Relaxed structures: InBSb2

Superlattices of InBSb2 and AlBSb2 were built with (001) interfaces. Each has n planes of In and then n of Al, and n was varied. Indices refer to the conventional cell of the ordered crystal (P-4m2). Each stands free: its atoms and lattice relaxed, so the two kinds of layer share one in-plane lattice. The two pure crystals are given unstrained, in the same structure.

AlInB2Sb4 (P-4m2), 2 + 2 superlattice, relaxed in PBE:
{"group": "P-4m2", "cell": {"a": 4.066, "c": 24.389}, "sites": [["Al", "2f", 0.5, 0.5, 0.1205], ["B", "1a", 0, 0, 0], ["B", "1d", 0, 0, 0.5], ["B", "2e", 0, 0, 0.2414], ["In", "2f", 0.5, 0.5, 0.3705], ["Sb", "2g", 0, 0.5, 0.0515], ["Sb", "2g", 0, 0.5, 0.2923], ["Sb", "2g", 0, 0.5, 0.551], ["Sb", "2g", 0, 0.5, 0.8103]]}

AlBSb2 (P-4m2), relaxed in PBE:
{"group": "P-4m2", "cell": {"a": 4.023, "c": 5.924}, "sites": [["Al", "1c", 0.5, 0.5, 0.5], ["B", "1a", 0, 0, 0], ["Sb", "2g", 0, 0.5, 0.2136]]}
